Cubic Gd2Ge2O7 from first principles

The starting structure is that of Tm2Sn2O7 (Fd-3m), with Tm replaced by Gd, and Sn replaced by Ge.

VASP relaxed the atoms and the lattice in PBE+U, with PBE PAW potentials (O, Ge_d, Gd), a 520 eV cutoff, Gaussian smearing of 0.05 eV, U = 6 eV on Gd f and 4×4×4 k-points along the computed cell's own vectors. The spins are collinear and spin–orbit coupling is left out, so no moment has an orbital part. An atom's moment is the part within a sphere round it, so the atoms' moments needn't add up to the cell's. In a test, a search of spin orders like the one below ended with antiparallel spins for three in four known antiferromagnets, and with parallel ones for seven in eight ferromagnets.

Computing times, on virtual CPUs of a shared Intel Xeon server
Method | k-points | Work | Runs | Total CPU time
PBE+U (VASP) | 4×4×4 | 1 cell of 22 atoms, relaxed | 5 | 3.2 h
A total includes any relaxation, mostly from another method's geometry, and further runs for band edges, spin states, other properties or references, whose cells and meshes can differ.

The PBE+U formation energy is against the pure elements, each relaxed by the same method. It includes the fitted corrections of Wang et al. (2021) that the Materials Project uses: −0.687 eV for each O. In a test on known compounds, such values lay typically 0.05 eV per atom from measured enthalpies, and over 0.18 in one case of ten. It doesn't show whether the crystal is stable against other compounds.

Net spin moment of the 22-atom cell: PBE+U gives 0.00 μB
Formation energy: PBE+U gives −2.975 eV/atom
Volume: PBE+U gives 11.80 Å³ per atom

In PBE+U the state given has antiparallel spins that cancel, and a gap at the computed k-points. Its spins started with sizes of 7 μB on Gd. The crystal was first relaxed from a start with parallel spins, and two other patterns of signs were then tried at that geometry. The lower lay 1 meV per atom of Gd below the first state, so it was relaxed in its turn and is the one given. The first had parallel spins, with a net moment of 28.00 μB for this cell. So small a difference leaves the true order open. The relaxation kept the symmetry of the atoms and their starting spins. Any distortions of under 0.02 Å were then averaged out.

The crystal is cubic (Fd-3m). Its 22-atom cell in JSON:
{"lattice_angstrom": [[0.0, 5.0638, 5.0638], [5.0638, 0.0, 5.0638], [5.0638, 5.0638, 0.0]], "species": ["O", "O", "O", "O", "O", "O", "O", "O", "O", "O", "O", "O", "O", "O", "Ge", "Ge", "Ge", "Ge", "Gd", "Gd", "Gd", "Gd"], "fractional": [[0.5, 0.5, 0.5], [0.75, 0.75, 0.75], [0.7987, 0.7987, 0.2013], [0.0487, 0.0487, 0.4513], [0.2013, 0.7987, 0.2013], [0.2013, 0.7987, 0.7987], [0.7987, 0.2013, 0.2013], [0.7987, 0.2013, 0.7987], [0.2013, 0.2013, 0.7987], [0.4513, 0.0487, 0.0487], [0.0487, 0.4513, 0.4513], [0.4513, 0.4513, 0.0487], [0.4513, 0.0487, 0.4513], [0.0487, 0.4513, 0.0487], [0.125, 0.125, 0.125], [0.625, 0.125, 0.125], [0.125, 0.125, 0.625], [0.125, 0.625, 0.125], [0.625, 0.625, 0.625], [0.125, 0.625, 0.625], [0.625, 0.625, 0.125], [0.625, 0.125, 0.625]]}

Spin moments in μB, in the same order of atoms:
PBE+U: 0.00 0.00 0.00 0.00 0.00 −0.01 0.01 0.00 0.00 0.01 −0.01 0.00 0.00 0.00 0.00 0.00 0.00 0.00 6.84 6.84 −6.84 −6.84

The measured lattice constant a is 9.9985 Å at 295 K (Li et al., 2016), while PBE+U gives 10.128 Å.